Magnetic moments of LaReFe9Co2 (Imm2)

The starting structure is that of TbReFe11 (Imm2), with the Fe on one of its sites replaced by Co, and Tb replaced by La.

Method
VASP relaxed the atoms and the lattice in PBE, with PBE PAW potentials (Fe_pv, Co, La, Re), a 520 eV cutoff, Gaussian smearing of 0.1 eV and 6×6×6 k-points along the computed cell's own vectors. The spins are collinear and spin–orbit coupling is left out, so no moment has an orbital part. An atom's moment is the part within a sphere round it, so the atoms' moments needn't add up to the cell's. In a test, such moments on V to Ni lay typically 0.2 to 0.4 μB from measured ordered moments. In a test, a search of spin orders like the one below ended with antiparallel spins for three in four known antiferromagnets, and with parallel ones for seven in eight ferromagnets.

Computing times, on virtual CPUs of a shared Intel Xeon server
Method | k-points | Work | Runs | Total CPU time
PBE (VASP) | 6×6×6 | 1 cell of 13 atoms, relaxed | 9 | 34 h
A total includes any relaxation, mostly from another method's geometry, and further runs for band edges, spin states, other properties or references, whose cells and meshes can differ.

The PBE formation energy is against the pure elements, each relaxed by the same method, and has no fitted corrections. In a test on known compounds, such values lay typically 0.05 eV per atom from measured enthalpies, and over 0.18 in one case of ten.

Structure
The crystal is orthorhombic, Imm2 (No. 44), with a = 4.652 Å, b = 8.600 Å, c = 8.627 Å. These and the sites are of the conventional cell, and the computed one has 13 atoms.

Element | Site | Position | Spin moment in PBE (μB)
Fe | 2b | 0, 1/2, 0.2609 | 2.38
Fe | 2b | 1/2, 0, 0.2371 | 2.00
Fe | 4d | 0, 0.2677, 0.5024 | 2.40
Fe | 8e | 0.2509, 0.2494, 1/4 | 1.94
Fe | 2a | 0, 0, 0.6365 | 2.15
Co | 4d | 0, 0.3622, 0.0022 | 1.70
La | 2a | 0, 0, 0.9938 | −0.18
Re | 2a | 0, 0, 0.3625 | −0.46

Results
Net spin moment of the 13-atom cell: PBE gives 21.38 μB
Formation energy: PBE gives 0.043 eV/atom
Volume: PBE gives 13.28 Å³ per atom

In PBE the state given has antiparallel spins that don't cancel, and no gap or one of under 0.1 eV. Its spins started with sizes of 3 μB on Fe and 2.5 μB on Co. The crystal was first relaxed from a start with parallel spins, and one other pattern of signs was then tried at that geometry. The first state is the one given. The other had antiparallel spins that cancel, and lay 32 meV per atom of Co or Fe above it. An order that wasn't tried may lie lower. The relaxation kept the symmetry of the atoms and their starting spins. Any distortions of under 0.02 Å were then averaged out.

As the formation energy is positive, the crystal is unstable against its elements in this method.